Relaxed structures: AgPO3

In AgPO3, every Ag atom was replaced by Na or In. Each began in the structure of AgPO3, and the atoms and the lattice relaxed within its symmetry.

AgPO3 (R3m), unstable to distortion according to a learned potential, relaxed in rev-vdW-DF2 (VASP):
{"group": "R3m", "cell": {"a": 5.51, "c": 7.799}, "sites": [["Ag", "3a", 0, 0, 0.0088], ["O", "9b", 0.1766, 0.3532, 0.2415], ["P", "3a", 0, 0, 0.5681]]}

AgPO3 (R3m), unstable to distortion according to a learned potential, relaxed in LDA (CP2K):
{"group": "R3m", "cell": {"a": 5.372, "c": 7.422}, "sites": [["Ag", "3a", 0, 0, 0.9989], ["O", "9b", 0.1736, 0.3473, 0.2435], ["P", "3a", 0, 0, 0.5721]]}

NaPO3 (R3m), unstable to distortion according to a learned potential, relaxed in LDA (CP2K):
{"group": "R3m", "cell": {"a": 5.415, "c": 7.792}, "sites": [["Na", "3a", 0, 0, 0.0313], ["O", "9b", 0.1757, 0.3514, 0.237], ["P", "3a", 0, 0, 0.559]]}

InPO3 (R3m), unstable to distortion according to a learned potential, relaxed in LDA (CP2K):
{"group": "R3m", "cell": {"a": 5.422, "c": 6.704}, "sites": [["In", "3a", 0, 0, 0.0046], ["O", "9b", 0.1754, 0.3508, 0.2267], ["P", "3a", 0, 0, 0.6168]]}

NaPO3 (R3m), held on the lattice of AgPO3, relaxed in rev-vdW-DF2 (VASP):
{"group": "R3m", "cell": {"a": 5.51, "c": 7.804}, "sites": [["Na", "3a", 0, 0, 0.0325], ["O", "9b", 0.1774, 0.3548, 0.2366], ["P", "3a", 0, 0, 0.559]]}

NaPO3 (R3m), held on the lattice of AgPO3, relaxed in LDA (CP2K):
{"group": "R3m", "cell": {"a": 5.374, "c": 7.421}, "sites": [["Na", "3a", 0, 0, 0.0215], ["O", "9b", 0.1748, 0.3495, 0.2403], ["P", "3a", 0, 0, 0.5591]]}
